Relaxed structures: KLiTe

In KLiTe, every K atom was replaced by Na or Cs. Each began in the structure of KLiTe, and the atoms and the lattice relaxed within its symmetry.

KLiTe (P4/nmm), relaxed in TPSS (VASP):
{"group": "P4/nmm", "origin": 2, "cell": {"a": 4.868, "c": 7.777}, "sites": [["K", "2c", 0.25, 0.25, 0.3333], ["Li", "2a", 0.25, 0.75, 0], ["Te", "2c", 0.25, 0.25, 0.803]]}

KLiTe (P4/nmm), relaxed in PBEsol+D3(BJ) (SIESTA):
{"group": "P4/nmm", "origin": 2, "cell": {"a": 4.677, "c": 7.44}, "sites": [["K", "2c", 0.25, 0.25, 0.3353], ["Li", "2a", 0.25, 0.75, 0], ["Te", "2c", 0.25, 0.25, 0.7967]]}

NaLiTe (P4/nmm), relaxed in PBEsol+D3(BJ) (SIESTA):
{"group": "P4/nmm", "origin": 2, "cell": {"a": 4.398, "c": 7.081}, "sites": [["Li", "2a", 0.25, 0.75, 0], ["Na", "2c", 0.25, 0.25, 0.3385], ["Te", "2c", 0.25, 0.25, 0.77]]}

CsLiTe (P4/nmm), relaxed in TPSS (VASP):
{"group": "P4/nmm", "origin": 2, "cell": {"a": 5.087, "c": 8.382}, "sites": [["Cs", "2c", 0.25, 0.25, 0.3334], ["Li", "2a", 0.25, 0.75, 0], ["Te", "2c", 0.25, 0.25, 0.8281]]}

CsLiTe (P4/nmm), relaxed in PBEsol+D3(BJ) (SIESTA):
{"group": "P4/nmm", "origin": 2, "cell": {"a": 4.871, "c": 7.982}, "sites": [["Cs", "2c", 0.25, 0.25, 0.3427], ["Li", "2a", 0.25, 0.75, 0], ["Te", "2c", 0.25, 0.25, 0.8215]]}
